Computed properties of RuIr2Co (Fm-3m)

The starting structure is that of RuCoAl2 (Fm-3m), with Al replaced by Ir.

Method
PBEsol: plane-wave DFT (GPAW), gave the structure
MACE-MPA-0: machine-learned potential, relaxed for itself
r2SCAN: meta-GGA DFT (VASP), at the PBEsol geometry
PBE: plane-wave DFT (VASP), relaxed for itself

Computing times, on virtual CPUs of a shared server
Method | k-points | One run
PBEsol (GPAW) | 10×10×10 | 75 s on 4 CPUs
PBE (VASP) | 10×10×10 | not given
r2SCAN (VASP) | 10×10×10 | not given
MACE-MPA-0 | n/a | under 1 s on 1 CPU
One run is the wall time to compute the 4-atom cell from scratch, at fixed geometry with those k-points, plus any analysis of its bands, orbitals and charges, which differs between methods.

A machine-learned potential finds that this structure, once disturbed, distorts and gains at least 424 meV per atom. The density of states is a broadened average over interpolated bands, and can be 20% or more from the value at the Fermi level itself. The Fermi velocity is from interpolated bands, which at times puts it 10 to 20% too low. The spins were started parallel, and another order may lie lower.

Structure
The crystal is cubic (Fm-3m). Its primitive cell in extended XYZ format, in Å:
4
Lattice="0 2.9963 2.9963 2.9963 0 2.9963 2.9963 2.9963 0" pbc="T T T"
Co 0 0 0
Ru 2.996 2.996 2.996
Ir 1.498 1.498 1.498
Ir 4.494 4.494 4.494

Properties
Property | PBEsol | MACE-MPA-0 | r2SCAN | PBE
Formation energy (eV/atom) | 0.495 | 0.440 | n/a | 0.441
Spin moment per atom (μB) | 0.78 | n/a | 1.22 | 0.89
Volume per atom (Å³) | 13.45 | 14.03 | n/a | 13.94
Density of states at E_F (states/eV per atom) | 1.71 | n/a | 1.03 | 1.70
Mean Fermi velocity (10⁵ m/s) | 2.5 | n/a | 3.8 | 2.6

It has no band gap in PBEsol, and the states at the Fermi level are mainly Ir d, Co d and Ru d.

Stability
At 0 K, MACE-MPA-0 finds it unstable against strain. In PBEsol it is unstable against its elements.